Relaxed structures: BaZnPb

In BaZnPb, one Zn atom in 8 was replaced by Mg, Cu or Cd. All runs used one cell of 24 atoms, in which the atoms and the lattice relaxed.

BaZnPb (P63/mmc), relaxed in r2SCAN (VASP):
{"group": "P6_3/mmc", "cell": {"a": 4.82, "c": 9.866}, "sites": [["Ba", "2a", 0, 0, 0], ["Pb", "2d", "1/3", "2/3", 0.75], ["Zn", "2c", "1/3", "2/3", 0.25]]}

BaZnPb (P63/mmc), relaxed in PBEsol (Quantum ESPRESSO):
{"group": "P6_3/mmc", "cell": {"a": 4.79, "c": 9.551}, "sites": [["Ba", "2a", 0, 0, 0], ["Pb", "2d", "1/3", "2/3", 0.75], ["Zn", "2c", "1/3", "2/3", 0.25]]}

BaZnPb (P63/mmc), relaxed in vdW-DF3-opt1 (Quantum ESPRESSO):
{"group": "P6_3/mmc", "cell": {"a": 4.808, "c": 9.516}, "sites": [["Ba", "2a", 0, 0, 0], ["Pb", "2c", "1/3", "2/3", 0.25], ["Zn", "2d", "1/3", "2/3", 0.75]]}

Mg substituting for Zn in BaZnPb (P63/mmc), 1 in 8, relaxed in r2SCAN (VASP):
{"group": "P-6m2", "cell": {"a": 9.661, "c": 9.917}, "sites": [["Ba", "2h", "1/3", "2/3", 0.2498], ["Ba", "6n", 0.3384, 0.1692, 0.2526], ["Mg", "1a", 0, 0, 0], ["Pb", "1b", 0, 0, 0.5], ["Pb", "1e", "2/3", "1/3", 0], ["Pb", "3j", 0.1695, 0.3389, 0], ["Pb", "3k", 0.0009, 0.5004, 0.5], ["Zn", "1f", "2/3", "1/3", 0.5], ["Zn", "3j", 0.0018, 0.5009, 0], ["Zn", "3k", 0.1665, 0.3331, 0.5]]}

Mg substituting for Zn in BaZnPb (P63/mmc), 1 in 8, relaxed in PBEsol (Quantum ESPRESSO):
{"group": "P-6m2", "cell": {"a": 9.637, "c": 9.523}, "sites": [["Ba", "2h", "1/3", "2/3", 0.251], ["Ba", "6n", 0.3384, 0.1692, 0.2521], ["Mg", "1a", 0, 0, 0], ["Pb", "1b", 0, 0, 0.5], ["Pb", "1e", "2/3", "1/3", 0], ["Pb", "3j", 0.1701, 0.3402, 0], ["Pb", "3k", 0.0005, 0.5002, 0.5], ["Zn", "1f", "2/3", "1/3", 0.5], ["Zn", "3j", 0.0012, 0.5006, 0], ["Zn", "3k", 0.1664, 0.3328, 0.5]]}

Mg substituting for Zn in BaZnPb (P63/mmc), 1 in 8, relaxed in vdW-DF3-opt1 (Quantum ESPRESSO):
{"group": "P-6m2", "cell": {"a": 9.686, "c": 9.457}, "sites": [["Ba", "2h", "1/3", "2/3", 0.2503], ["Ba", "6n", 0.3385, 0.1692, 0.252], ["Mg", "1a", 0, 0, 0], ["Pb", "1b", 0, 0, 0.5], ["Pb", "1e", "2/3", "1/3", 0], ["Pb", "3j", 0.1695, 0.339, 0], ["Pb", "3k", 0.0006, 0.5003, 0.5], ["Zn", "1f", "2/3", "1/3", 0.5], ["Zn", "3j", 0.0012, 0.5006, 0], ["Zn", "3k", 0.1663, 0.3327, 0.5]]}

Cu substituting for Zn in BaZnPb (P63/mmc), 1 in 8, relaxed in r2SCAN (VASP):
{"group": "P-6m2", "cell": {"a": 9.531, "c": 9.976}, "sites": [["Ba", "2h", "1/3", "2/3", 0.2482], ["Ba", "6n", 0.3299, 0.1649, 0.2455], ["Cu", "1a", 0, 0, 0], ["Pb", "1b", 0, 0, 0.5], ["Pb", "1e", "2/3", "1/3", 0], ["Pb", "3j", 0.1639, 0.3278, 0], ["Pb", "3k", 0.5004, 0.0008, 0.5], ["Zn", "1f", "2/3", "1/3", 0.5], ["Zn", "3j", 0.004, 0.502, 0], ["Zn", "3k", 0.1668, 0.3336, 0.5]]}

Cu substituting for Zn in BaZnPb (P63/mmc), 1 in 8, relaxed in PBEsol (Quantum ESPRESSO):
{"group": "P-6m2", "cell": {"a": 9.47, "c": 9.693}, "sites": [["Ba", "2h", "1/3", "2/3", 0.2486], ["Ba", "6n", 0.3297, 0.1648, 0.246], ["Cu", "1a", 0, 0, 0], ["Pb", "1b", 0, 0, 0.5], ["Pb", "1e", "2/3", "1/3", 0], ["Pb", "3j", 0.1637, 0.3275, 0], ["Pb", "3k", 0.5004, 0.0009, 0.5], ["Zn", "1f", "2/3", "1/3", 0.5], ["Zn", "3j", 0.0037, 0.5018, 0], ["Zn", "3k", 0.1668, 0.3335, 0.5]]}

Cu substituting for Zn in BaZnPb (P63/mmc), 1 in 8, relaxed in vdW-DF3-opt1 (Quantum ESPRESSO):
{"group": "P-6m2", "cell": {"a": 9.523, "c": 9.649}, "sites": [["Ba", "2h", "1/3", "2/3", 0.2495], ["Ba", "6n", 0.3298, 0.1649, 0.2471], ["Cu", "1a", 0, 0, 0], ["Pb", "1b", 0, 0, 0.5], ["Pb", "1e", "2/3", "1/3", 0], ["Pb", "3j", 0.1638, 0.3277, 0], ["Pb", "3k", 0.5004, 0.0009, 0.5], ["Zn", "1f", "2/3", "1/3", 0.5], ["Zn", "3j", 0.0035, 0.5017, 0], ["Zn", "3k", 0.1667, 0.3335, 0.5]]}

Cd substituting for Zn in BaZnPb (P63/mmc), 1 in 8, relaxed in r2SCAN (VASP):
{"group": "P-6m2", "cell": {"a": 9.699, "c": 9.852}, "sites": [["Ba", "2h", "1/3", "2/3", 0.2538], ["Ba", "6n", 0.3356, 0.1678, 0.2503], ["Cd", "1a", 0, 0, 0], ["Pb", "1b", 0, 0, 0.5], ["Pb", "1e", "2/3", "1/3", 0], ["Pb", "3j", 0.1721, 0.3441, 0], ["Pb", "3k", 0.5003, 0.0005, 0.5], ["Zn", "1f", "2/3", "1/3", 0.5], ["Zn", "3j", 0.5003, 0.0005, 0], ["Zn", "3k", 0.1664, 0.3328, 0.5]]}

Cd substituting for Zn in BaZnPb (P63/mmc), 1 in 8, relaxed in PBEsol (Quantum ESPRESSO):
{"group": "P-6m2", "cell": {"a": 9.641, "c": 9.529}, "sites": [["Ba", "2h", "1/3", "2/3", 0.2541], ["Ba", "6n", 0.3355, 0.1677, 0.2503], ["Cd", "1a", 0, 0, 0], ["Pb", "1b", 0, 0, 0.5], ["Pb", "1e", "2/3", "1/3", 0], ["Pb", "3j", 0.1719, 0.3439, 0], ["Pb", "3k", 0.5002, 0.0005, 0.5], ["Zn", "1f", "2/3", "1/3", 0.5], ["Zn", "3j", 0.5004, 0.0008, 0], ["Zn", "3k", 0.1664, 0.3328, 0.5]]}

Cd substituting for Zn in BaZnPb (P63/mmc), 1 in 8, relaxed in vdW-DF3-opt1 (Quantum ESPRESSO):
{"group": "P-6m2", "cell": {"a": 9.678, "c": 9.493}, "sites": [["Ba", "2h", "1/3", "2/3", 0.2541], ["Ba", "6n", 0.3353, 0.1677, 0.2502], ["Cd", "1a", 0, 0, 0], ["Pb", "1b", 0, 0, 0.5], ["Pb", "1e", "2/3", "1/3", 0], ["Pb", "3j", 0.1719, 0.3439, 0], ["Pb", "3k", 0.5002, 0.0005, 0.5], ["Zn", "1f", "2/3", "1/3", 0.5], ["Zn", "3j", 0.5003, 0.0007, 0], ["Zn", "3k", 0.1664, 0.3328, 0.5]]}
